Relaxed structures: TiO2

Shear strain was applied to TiO2 between [001] and [100]. The strain is the decrease of the right angle between them, in hundredths of a radian. Only the atoms relaxed in the strained cells.

TiO2 (I41/amd), relaxed in mBEEF (VASP):
{"group": "I4_1/amd", "origin": 2, "cell": {"a": 3.776, "c": 9.585}, "sites": [["O", "8e", 0, 0.25, 0.0819], ["Ti", "4a", 0, 0.25, 0.875]]}

TiO2 (I41/amd), relaxed in BLYP (SIESTA):
{"group": "I4_1/amd", "origin": 2, "cell": {"a": 3.831, "c": 9.859}, "sites": [["O", "8e", 0, 0.25, 0.0804], ["Ti", "4a", 0, 0.25, 0.875]]}

TiO2 (I41/amd), +1.12% shear strain between [001] and [100], relaxed in HSE06 (VASP):
{"group": "C2/m", "cell": {"a": 10.273, "b": 3.763, "c": 3.763, "beta": 110.84}, "sites": [["O", "4i", 0.0812, 0, 0.8292], ["O", "4i", 0.1688, 0.5, 0.4147], ["Ti", "4i", 0.125, 0, 0.3718]]}

TiO2 (I41/amd), +1.12% shear strain between [001] and [100], relaxed in PBEsol (Quantum ESPRESSO):
{"group": "C2/m", "cell": {"a": 10.225, "b": 3.765, "c": 3.766, "beta": 110.97}, "sites": [["O", "4i", 0.0824, 0, 0.8305], ["O", "4i", 0.1676, 0.5, 0.4134], ["Ti", "4i", 0.125, 0, 0.3714]]}

TiO2 (I41/amd), +1.12% shear strain between [001] and [100], relaxed in r2SCAN (VASP):
{"group": "C2/m", "cell": {"a": 10.272, "b": 3.786, "c": 3.786, "beta": 110.99}, "sites": [["O", "4i", 0.0823, 0, 0.8305], ["O", "4i", 0.1677, 0.5, 0.414], ["Ti", "4i", 0.125, 0, 0.3716]]}

TiO2 (I41/amd), +1.12% shear strain between [001] and [100], relaxed in optB88-vdW (VASP):
{"group": "C2/m", "cell": {"a": 10.294, "b": 3.805, "c": 3.805, "beta": 111.05}, "sites": [["O", "4i", 0.0831, 0, 0.8312], ["O", "4i", 0.1669, 0.5, 0.4132], ["Ti", "4i", 0.125, 0, 0.3713]]}

TiO2 (I41/amd), +1.12% shear strain between [001] and [100], relaxed in mBEEF (VASP):
{"group": "C2/m", "cell": {"a": 10.263, "b": 3.776, "c": 3.776, "beta": 110.94}, "sites": [["O", "4i", 0.0819, 0, 0.8299], ["O", "4i", 0.1681, 0.5, 0.4141], ["Ti", "4i", 0.1251, 0, 0.3707]]}

TiO2 (I41/amd), +1.12% shear strain between [001] and [100], relaxed in BLYP (SIESTA):
{"group": "C2/m", "cell": {"a": 10.537, "b": 3.831, "c": 3.831, "beta": 110.67}, "sites": [["O", "4i", 0.0804, 0.5, 0.3285], ["O", "4i", 0.1696, 0, 0.9152], ["Ti", "4i", 0.125, 0.5, 0.8719]]}

TiO2 (I41/amd), +2.25% shear strain between [001] and [100], relaxed in HSE06 (VASP):
{"group": "C2/m", "cell": {"a": 10.234, "b": 3.763, "c": 3.763, "beta": 110.28}, "sites": [["O", "4i", 0.0811, 0, 0.8273], ["O", "4i", 0.1689, 0.5, 0.4109], ["Ti", "4i", 0.125, 0, 0.3685]]}

TiO2 (I41/amd), +2.25% shear strain between [001] and [100], relaxed in PBEsol (Quantum ESPRESSO):
{"group": "C2/m", "cell": {"a": 10.186, "b": 3.765, "c": 3.766, "beta": 110.4}, "sites": [["O", "4i", 0.0823, 0, 0.8285], ["O", "4i", 0.1677, 0.5, 0.4093], ["Ti", "4i", 0.125, 0, 0.3679]]}

TiO2 (I41/amd), +2.25% shear strain between [001] and [100], relaxed in r2SCAN (VASP):
{"group": "C2/m", "cell": {"a": 10.232, "b": 3.786, "c": 3.787, "beta": 110.42}, "sites": [["O", "4i", 0.0823, 0, 0.8286], ["O", "4i", 0.1677, 0.5, 0.4107], ["Ti", "4i", 0.125, 0, 0.3682]]}

TiO2 (I41/amd), +2.25% shear strain between [001] and [100], relaxed in optB88-vdW (VASP):
{"group": "C2/m", "cell": {"a": 10.254, "b": 3.805, "c": 3.806, "beta": 110.49}, "sites": [["O", "4i", 0.083, 0, 0.8292], ["O", "4i", 0.167, 0.5, 0.4094], ["Ti", "4i", 0.125, 0, 0.3676]]}

TiO2 (I41/amd), +2.25% shear strain between [001] and [100], relaxed in mBEEF (VASP):
{"group": "C2/m", "cell": {"a": 10.224, "b": 3.776, "c": 3.776, "beta": 110.38}, "sites": [["O", "4i", 0.0818, 0, 0.8281], ["O", "4i", 0.1682, 0.5, 0.4112], ["Ti", "4i", 0.1251, 0, 0.3659]]}

TiO2 (I41/amd), +2.25% shear strain between [001] and [100], relaxed in BLYP (SIESTA):
{"group": "C2/m", "cell": {"a": 10.497, "b": 3.831, "c": 3.831, "beta": 110.11}, "sites": [["O", "4i", 0.0804, 0.5, 0.3266], ["O", "4i", 0.1697, 0, 0.9109], ["Ti", "4i", 0.125, 0.5, 0.8688]]}

TiO2 (I41/amd), +3.38% shear strain between [001] and [100], relaxed in HSE06 (VASP):
{"group": "C2/m", "cell": {"a": 10.194, "b": 3.763, "c": 3.763, "beta": 109.71}, "sites": [["O", "4i", 0.081, 0, 0.8253], ["O", "4i", 0.169, 0.5, 0.4076], ["Ti", "4i", 0.1251, 0, 0.3653]]}

TiO2 (I41/amd), +3.38% shear strain between [001] and [100], relaxed in PBEsol (Quantum ESPRESSO):
{"group": "C2/m", "cell": {"a": 10.147, "b": 3.765, "c": 3.766, "beta": 109.84}, "sites": [["O", "4i", 0.0822, 0, 0.8264], ["O", "4i", 0.1678, 0.5, 0.4052], ["Ti", "4i", 0.1251, 0, 0.3644]]}

TiO2 (I41/amd), +3.38% shear strain between [001] and [100], relaxed in r2SCAN (VASP):
{"group": "C2/m", "cell": {"a": 10.193, "b": 3.786, "c": 3.787, "beta": 109.86}, "sites": [["O", "4i", 0.0822, 0, 0.8266], ["O", "4i", 0.1678, 0.5, 0.4073], ["Ti", "4i", 0.1251, 0, 0.3647]]}

TiO2 (I41/amd), +3.38% shear strain between [001] and [100], relaxed in optB88-vdW (VASP):
{"group": "C2/m", "cell": {"a": 10.215, "b": 3.805, "c": 3.806, "beta": 109.93}, "sites": [["O", "4i", 0.0829, 0, 0.8273], ["O", "4i", 0.1671, 0.5, 0.4059], ["Ti", "4i", 0.1251, 0, 0.3639]]}

TiO2 (I41/amd), +3.38% shear strain between [001] and [100], relaxed in mBEEF (VASP):
{"group": "C2/m", "cell": {"a": 10.185, "b": 3.776, "c": 3.776, "beta": 109.82}, "sites": [["O", "4i", 0.0817, 0, 0.8262], ["O", "4i", 0.1682, 0.5, 0.4072], ["Ti", "4i", 0.125, 0, 0.3647]]}

TiO2 (I41/amd), +3.38% shear strain between [001] and [100], relaxed in BLYP (SIESTA):
{"group": "C2/m", "cell": {"a": 10.457, "b": 3.831, "c": 3.831, "beta": 109.54}, "sites": [["O", "4i", 0.0802, 0.5, 0.3246], ["O", "4i", 0.1698, 0, 0.9067], ["Ti", "4i", 0.125, 0.5, 0.8655]]}
